Relaxed structures: LuVO4

Biaxial strain was applied to LuVO4 in the (001) plane. Positive strain is tensile. The atoms and the rest of the lattice relaxed, so that the only stress is the imposed one.

LuVO4 (I41/amd), +0.8% biaxial strain in the (001) plane, relaxed in HSE06:
{"group": "I4_1/amd", "origin": 2, "cell": {"a": 7.092, "c": 6.183}, "sites": [["Lu", "4b", 0, 0.25, 0.375], ["O", "16h", 0, 0.0656, 0.7004], ["V", "4a", 0, 0.25, 0.875]]}

LuVO4 (I41/amd), +0.8% biaxial strain in the (001) plane, relaxed in PBEsol:
{"group": "I4_1/amd", "origin": 2, "cell": {"a": 7.063, "c": 6.148}, "sites": [["Lu", "4b", 0, 0.25, 0.375], ["O", "16h", 0, 0.0634, 0.6984], ["V", "4a", 0, 0.25, 0.875]]}

LuVO4 (I41/amd), +0.8% biaxial strain in the (001) plane, relaxed in r2SCAN:
{"group": "I4_1/amd", "origin": 2, "cell": {"a": 7.072, "c": 6.187}, "sites": [["Lu", "4b", 0, 0.25, 0.375], ["O", "16h", 0, 0.0639, 0.6992], ["V", "4a", 0, 0.25, 0.875]]}

LuVO4 (I41/amd), +0.8% biaxial strain in the (001) plane, relaxed in r2SCAN+rVV10:
{"group": "I4_1/amd", "origin": 2, "cell": {"a": 7.046, "c": 6.175}, "sites": [["Lu", "4b", 0, 0.25, 0.375], ["O", "16h", 0, 0.0633, 0.6991], ["V", "4a", 0, 0.25, 0.875]]}

LuVO4 (I41/amd), +1.6% biaxial strain in the (001) plane, relaxed in HSE06:
{"group": "I4_1/amd", "origin": 2, "cell": {"a": 7.148, "c": 6.158}, "sites": [["Lu", "4b", 0, 0.25, 0.375], ["O", "16h", 0, 0.0665, 0.7], ["V", "4a", 0, 0.25, 0.875]]}

LuVO4 (I41/amd), +1.6% biaxial strain in the (001) plane, relaxed in PBEsol:
{"group": "I4_1/amd", "origin": 2, "cell": {"a": 7.119, "c": 6.123}, "sites": [["Lu", "4b", 0, 0.25, 0.375], ["O", "16h", 0, 0.0642, 0.698], ["V", "4a", 0, 0.25, 0.875]]}

LuVO4 (I41/amd), +1.6% biaxial strain in the (001) plane, relaxed in r2SCAN:
{"group": "I4_1/amd", "origin": 2, "cell": {"a": 7.128, "c": 6.161}, "sites": [["Lu", "4b", 0, 0.25, 0.375], ["O", "16h", 0, 0.0647, 0.6988], ["V", "4a", 0, 0.25, 0.875]]}

LuVO4 (I41/amd), +1.6% biaxial strain in the (001) plane, relaxed in r2SCAN+rVV10:
{"group": "I4_1/amd", "origin": 2, "cell": {"a": 7.102, "c": 6.149}, "sites": [["Lu", "4b", 0, 0.25, 0.375], ["O", "16h", 0, 0.0641, 0.6987], ["V", "4a", 0, 0.25, 0.875]]}

LuVO4 (I41/amd), +2.4% biaxial strain in the (001) plane, relaxed in HSE06:
{"group": "I4_1/amd", "origin": 2, "cell": {"a": 7.204, "c": 6.134}, "sites": [["Lu", "4b", 0, 0.25, 0.375], ["O", "16h", 0, 0.0675, 0.6995], ["V", "4a", 0, 0.25, 0.875]]}

LuVO4 (I41/amd), +2.4% biaxial strain in the (001) plane, relaxed in PBEsol:
{"group": "I4_1/amd", "origin": 2, "cell": {"a": 7.175, "c": 6.099}, "sites": [["Lu", "4b", 0, 0.25, 0.375], ["O", "16h", 0, 0.0651, 0.6976], ["V", "4a", 0, 0.25, 0.875]]}

LuVO4 (I41/amd), +2.4% biaxial strain in the (001) plane, relaxed in r2SCAN:
{"group": "I4_1/amd", "origin": 2, "cell": {"a": 7.184, "c": 6.137}, "sites": [["Lu", "4b", 0, 0.25, 0.375], ["O", "16h", 0, 0.0657, 0.6984], ["V", "4a", 0, 0.25, 0.875]]}

LuVO4 (I41/amd), +2.4% biaxial strain in the (001) plane, relaxed in r2SCAN+rVV10:
{"group": "I4_1/amd", "origin": 2, "cell": {"a": 7.158, "c": 6.125}, "sites": [["Lu", "4b", 0, 0.25, 0.375], ["O", "16h", 0, 0.065, 0.6984], ["V", "4a", 0, 0.25, 0.875]]}

LuVO4 (I41/amd), +2.4% biaxial strain in the (001) plane, other dimensions held, relaxed in HSE06:
{"group": "I4_1/amd", "origin": 2, "cell": {"a": 7.204, "c": 6.21}, "sites": [["Lu", "4b", 0, 0.25, 0.375], ["O", "16h", 0, 0.0678, 0.7003], ["V", "4a", 0, 0.25, 0.875]]}

LuVO4 (I41/amd), +2.4% biaxial strain in the (001) plane, other dimensions held, relaxed in PBEsol:
{"group": "I4_1/amd", "origin": 2, "cell": {"a": 7.175, "c": 6.176}, "sites": [["Lu", "4b", 0, 0.25, 0.375], ["O", "16h", 0, 0.0655, 0.6983], ["V", "4a", 0, 0.25, 0.875]]}

LuVO4 (I41/amd), +2.4% biaxial strain in the (001) plane, other dimensions held, relaxed in r2SCAN:
{"group": "I4_1/amd", "origin": 2, "cell": {"a": 7.184, "c": 6.215}, "sites": [["Lu", "4b", 0, 0.25, 0.375], ["O", "16h", 0, 0.0659, 0.6991], ["V", "4a", 0, 0.25, 0.875]]}

LuVO4 (I41/amd), +2.4% biaxial strain in the (001) plane, other dimensions held, relaxed in r2SCAN+rVV10:
{"group": "I4_1/amd", "origin": 2, "cell": {"a": 7.158, "c": 6.203}, "sites": [["Lu", "4b", 0, 0.25, 0.375], ["O", "16h", 0, 0.0653, 0.6991], ["V", "4a", 0, 0.25, 0.875]]}
